Relaxed structures: Sr4Mg3Zn2

Films of Sr4Mg3Zn2 with (110) faces were cut to different thicknesses. Each has the bulk's composition, and bare surfaces. Indices refer to the conventional cell of the ordered crystal (C2/m). The in-plane lattice was held at the bulk's, and all atoms relaxed.

Sr4Mg3Zn2 (C2/m), relaxed in PBEsol:
{"group": "C2/m", "cell": {"a": 17.302, "b": 4.411, "c": 7.962, "beta": 108.2}, "sites": [["Mg", "2a", 0, 0, 0], ["Mg", "4i", 0.0911, 0, 0.7211], ["Sr", "4i", 0.0798, 0.5, 0.3612], ["Sr", "4i", 0.2336, 0, 0.1926], ["Zn", "4i", 0.1001, 0.5, 0.9567]]}

Sr4Mg3Zn2 (C2/m), relaxed in r2SCAN+rVV10:
{"group": "C2/m", "cell": {"a": 17.388, "b": 4.454, "c": 8.004, "beta": 107.85}, "sites": [["Mg", "2a", 0, 0, 0], ["Mg", "4i", 0.0905, 0, 0.7237], ["Sr", "4i", 0.0809, 0.5, 0.3633], ["Sr", "4i", 0.234, 0, 0.1932], ["Zn", "4i", 0.0992, 0.5, 0.9565]]}

The (110) surface of Sr4Mg3Zn2 (C2/m), 4.3 Å film, relaxed in r2SCAN:
9
Lattice="8.0495 0.0124 0 -2.719 8.6556 0 0 0 16.5803" pbc="T T F"
Sr -0.775 4.544 6.681
Sr 3.056 7.244 7.042
Zn -1.796 7.538 7.031
Mg 2.877 0.256 8.246
Mg 0.002 1.164 8.29
Mg 5.176 2.083 8.334
Zn -0.92 3.445 9.55
Sr 2.278 3.752 9.539
Sr -1.94 6.439 9.899

The (110) surface of Sr4Mg3Zn2 (C2/m), 4.3 Å film, relaxed in PBEsol:
9
Lattice="7.9621 0.0001 0 -2.7025 8.509 0 0 0 16.5803" pbc="T T F"
Sr -0.59 4.504 6.725
Sr 3.04 7.097 6.99
Zn -1.734 7.414 7.046
Mg 5.049 2.159 8.141
Mg 0 1.143 8.29
Mg 2.914 0.128 8.44
Zn -0.969 3.381 9.535
Sr 2.22 3.699 9.591
Sr 5.85 6.291 9.855

The (110) surface of Sr4Mg3Zn2 (C2/m), 4.3 Å film, relaxed in r2SCAN+rVV10:
9
Lattice="8.0018 0.0248 0 -2.6894 8.5609 0 0 0 16.5803" pbc="T T F"
Sr -0.685 4.502 6.68
Sr 3.065 7.155 6.981
Zn -1.745 7.458 7.04
Mg 2.89 0.211 8.319
Mg 0.004 1.151 8.29
Mg 5.119 2.116 8.262
Zn -0.937 3.406 9.54
Sr 2.255 3.734 9.6
Sr -1.998 6.362 9.9

The (110) surface of Sr4Mg3Zn2 (C2/m), 8.5 Å film, relaxed in r2SCAN:
18
Lattice="8.0495 0.0124 0 -2.719 8.6556 0 0 0 20.8408" pbc="T T F"
Sr 2.932 7.83 6.534
Zn -1.877 7.548 6.959
Sr -0.128 4.755 7.129
Mg 5.174 2.47 7.983
Mg -0.042 1.148 8.326
Mg 0.105 8.503 8.593
Sr 5.018 6.004 9.49
Sr 2.372 3.073 10.037
Zn -0.992 3.395 9.956
Sr 5.683 0.43 10.804
Zn 0.998 0.096 10.885
Sr 0.318 6.155 11.351
Mg 5.231 3.656 12.248
Mg 0.048 2.343 12.515
Mg 2.881 1.033 12.858
Sr 5.464 7.404 13.712
Zn -0.837 4.598 13.881
Sr 2.404 4.329 14.306

The (110) surface of Sr4Mg3Zn2 (C2/m), 8.5 Å film, relaxed in PBEsol:
18
Lattice="7.9621 0.0001 0 -2.7025 8.509 0 0 0 20.8408" pbc="T T F"
Sr 2.9 7.682 6.57
Zn -1.857 7.381 6.957
Sr -0.042 4.681 7.224
Mg 5.064 2.465 7.966
Mg -0.026 1.146 8.317
Mg 0.11 8.346 8.602
Sr 4.954 5.885 9.483
Zn -0.985 3.341 9.973
Sr 2.345 3.004 10.103
Sr 5.617 0.426 10.738
Zn 0.985 0.089 10.867
Sr 0.305 6.054 11.358
Mg 5.15 3.593 12.239
Mg 0.026 2.284 12.523
Mg 2.898 0.965 12.875
Sr 5.301 7.258 13.617
Zn -0.845 4.558 13.884
Sr 2.36 4.257 14.271

The (110) surface of Sr4Mg3Zn2 (C2/m), 8.5 Å film, relaxed in r2SCAN+rVV10:
18
Lattice="8.0018 0.0248 0 -2.6894 8.5609 0 0 0 20.8408" pbc="T T F"
Sr 2.937 7.72 6.504
Zn -1.823 7.458 6.937
Sr -0.097 4.665 7.115
Mg 5.12 2.443 7.963
Mg -0.039 1.118 8.321
Mg 0.14 8.402 8.59
Sr 5.012 5.948 9.47
Sr 2.362 3.057 10.042
Zn -0.984 3.342 9.956
Sr 5.65 0.422 10.798
Zn 0.995 0.113 10.885
Sr 0.311 6.092 11.371
Mg 5.183 3.638 12.251
Mg 0.05 2.336 12.52
Mg 2.892 1.036 12.877
Sr 5.421 7.375 13.725
Zn -0.856 4.558 13.904
Sr 2.386 4.32 14.337

The (110) surface of Sr4Mg3Zn2 (C2/m), 12.8 Å film, relaxed in r2SCAN:
27
Lattice="8.0495 0.0124 0 -2.719 8.6556 0 0 0 25.1012" pbc="T T F"
Sr 2.92 8.021 6.377
Zn -1.819 7.579 6.802
Sr 0.105 4.808 7.19
Mg 5.188 2.565 7.958
Mg -0.031 1.13 8.311
Mg 0.112 8.428 8.569
Sr 4.974 6.049 9.261
Zn -0.927 3.366 9.921
Sr 2.426 2.991 10.102
Zn 0.934 0.071 10.839
Sr 5.588 0.437 10.807
Sr 0.232 6.11 11.461
Mg 5.365 3.828 12.127
Mg 0.004 2.327 12.551
Mg 2.692 0.839 12.974
Sr 5.105 7.212 13.64
Sr 2.469 4.229 14.294
Zn -0.927 4.584 14.263
Sr 5.631 1.676 15
Zn 0.934 1.289 15.181
Sr 0.364 7.273 15.84
Mg 5.226 4.894 16.532
Mg 0.038 3.525 16.79
Mg 2.869 2.102 17.143
Sr 5.233 8.515 17.911
Zn -0.893 5.731 18.299
Sr 2.418 5.302 18.724

The (110) surface of Sr4Mg3Zn2 (C2/m), 12.8 Å film, relaxed in PBEsol:
27
Lattice="7.9621 0.0001 0 -2.7025 8.509 0 0 0 25.1012" pbc="T T F"
Sr 2.882 7.821 6.473
Zn -1.812 7.418 6.848
Sr 0.087 4.713 7.258
Mg 5.072 2.512 7.974
Mg -0.027 1.123 8.336
Mg 0.111 8.281 8.627
Sr 4.935 5.933 9.32
Zn -0.941 3.316 9.952
Sr 2.377 2.96 10.128
Sr 5.536 0.423 10.798
Zn 0.923 0.081 10.862
Sr 0.224 6 11.487
Mg 5.245 3.735 12.148
Mg 0 2.287 12.551
Mg 2.717 0.839 12.953
Sr 5.036 7.082 13.614
Zn -0.922 4.492 14.24
Sr 2.426 4.151 14.303
Sr 5.585 1.614 14.974
Zn 0.941 1.257 15.149
Sr 0.325 7.15 15.781
Mg 5.149 4.802 16.474
Mg 0.027 3.451 16.765
Mg 2.89 2.061 17.128
Sr 5.173 8.37 17.843
Zn -0.891 5.664 18.254
Sr 2.378 5.261 18.628

The (110) surface of Sr4Mg3Zn2 (C2/m), 12.8 Å film, relaxed in r2SCAN+rVV10:
27
Lattice="8.0018 0.0248 0 -2.6894 8.5609 0 0 0 25.1012" pbc="T T F"
Sr 2.929 7.901 6.349
Zn -1.774 7.488 6.801
Sr 0.109 4.721 7.172
Mg 5.139 2.516 7.95
Mg -0.029 1.103 8.311
Mg 0.152 8.334 8.566
Sr 4.961 5.986 9.259
Zn -0.93 3.318 9.924
Sr 2.412 2.977 10.101
Zn 0.933 0.075 10.836
Sr 5.561 0.418 10.817
Sr 0.235 6.042 11.461
Mg 5.317 3.789 12.132
Mg 0.007 2.303 12.551
Mg 2.699 0.841 12.969
Sr 5.092 7.15 13.64
Sr 2.455 4.213 14.285
Zn -0.919 4.531 14.265
Sr 5.604 1.654 15
Zn 0.945 1.287 15.177
Sr 0.366 7.206 15.842
Mg 5.174 4.858 16.535
Mg 0.044 3.503 16.79
Mg 2.877 2.115 17.151
Sr 5.218 8.47 17.929
Zn -0.901 5.679 18.3
Sr 2.397 5.291 18.752

The (110) surface of Sr4Mg3Zn2 (C2/m), 17.0 Å film, relaxed in r2SCAN:
36
Lattice="8.0495 0.0124 0 -2.719 8.6556 0 0 0 29.3616" pbc="T T F"
Sr 2.902 8.062 6.318
Zn -1.842 7.607 6.775
Sr 0.095 4.836 7.141
Mg 5.195 2.593 7.92
Mg -0.037 1.15 8.258
Mg 0.097 8.416 8.54
Sr 4.954 6.051 9.23
Zn -0.926 3.368 9.881
Sr 2.415 2.99 10.073
Sr 5.578 0.448 10.746
Zn 0.923 0.059 10.79
Sr 0.237 6.095 11.451
Mg 5.359 3.806 12.094
Mg -0.012 2.311 12.537
Mg 2.685 0.828 12.917
Sr 5.048 7.213 13.543
Zn -0.917 4.53 14.229
Sr 2.487 4.178 14.307
Zn 0.926 1.288 15.133
Sr 5.571 1.653 15.055
Sr 0.291 7.273 15.818
Mg 5.373 5.002 16.444
Mg 0.021 3.507 16.824
Mg 2.699 2.025 17.267
Sr 5.102 8.391 17.911
Sr 2.481 5.382 18.615
Zn -0.914 5.759 18.571
Sr 5.644 2.84 19.288
Zn 0.935 2.45 19.48
Sr 0.385 8.435 20.132
Mg 5.242 6.07 20.822
Mg 0.046 4.668 21.104
Mg 2.863 3.238 21.441
Sr -0.086 0.982 22.22
Zn -0.868 6.867 22.587
Sr 2.438 6.425 23.043

The (110) surface of Sr4Mg3Zn2 (C2/m), 17.0 Å film, relaxed in PBEsol:
36
Lattice="7.9621 0.0001 0 -2.7025 8.509 0 0 0 29.3616" pbc="T T F"
Sr 2.869 7.846 6.436
Zn -1.827 7.433 6.852
Sr 0.09 4.729 7.251
Mg 5.07 2.52 7.967
Mg -0.035 1.13 8.316
Mg 0.106 8.271 8.617
Sr 4.907 5.923 9.314
Zn -0.944 3.311 9.948
Sr 2.367 2.945 10.132
Zn 0.915 0.058 10.844
Sr 5.525 0.421 10.773
Sr 0.221 5.985 11.496
Mg 5.236 3.711 12.145
Mg -0.019 2.264 12.561
Mg 2.715 0.822 12.941
Sr 4.993 7.084 13.553
Zn -0.917 4.46 14.231
Sr 2.435 4.116 14.312
Sr 5.527 1.601 15.05
Zn 0.917 1.257 15.13
Sr 0.267 7.142 15.809
Mg 5.247 4.895 16.421
Mg 0.019 3.453 16.801
Mg 2.726 2.006 17.217
Sr 5.039 8.241 17.866
Zn -0.915 5.659 18.518
Sr 2.437 5.296 18.588
Sr 5.596 2.772 19.229
Zn 0.944 2.406 19.414
Sr 0.353 8.303 20.047
Mg 5.153 5.955 20.745
Mg 0.035 4.587 21.046
Mg 2.892 3.197 21.395
Sr -0.09 0.988 22.111
Zn -0.876 6.792 22.51
Sr 2.391 6.38 22.926

The (110) surface of Sr4Mg3Zn2 (C2/m), 17.0 Å film, relaxed in r2SCAN+rVV10:
36
Lattice="8.0018 0.0248 0 -2.6894 8.5609 0 0 0 29.3616" pbc="T T F"
Sr 2.905 7.936 6.297
Zn -1.802 7.509 6.777
Sr 0.095 4.738 7.127
Mg 5.132 2.537 7.916
Mg -0.042 1.117 8.265
Mg 0.13 8.318 8.542
Sr 4.94 5.982 9.232
Zn -0.938 3.314 9.889
Sr 2.395 2.973 10.079
Zn 0.922 0.06 10.796
Sr 5.546 0.422 10.76
Sr 0.237 6.023 11.457
Mg 5.308 3.761 12.105
Mg -0.012 2.283 12.54
Mg 2.692 0.83 12.92
Sr 5.033 7.144 13.547
Zn -0.911 4.475 14.233
Sr 2.474 4.161 14.303
Zn 0.928 1.282 15.129
Sr 5.545 1.621 15.058
Sr 0.297 7.199 15.815
Mg 5.327 4.952 16.442
Mg 0.03 3.474 16.822
Mg 2.711 2.021 17.256
Sr 5.093 8.32 17.905
Sr 2.473 5.36 18.601
Zn -0.904 5.697 18.565
Sr 5.624 2.81 19.283
Zn 0.955 2.443 19.472
Sr 0.39 8.361 20.13
Mg 5.2 6.025 20.82
Mg 0.06 4.641 21.097
Mg 2.887 3.246 21.446
Sr -0.077 1.019 22.235
Zn -0.87 6.809 22.585
Sr 2.425 6.408 23.064
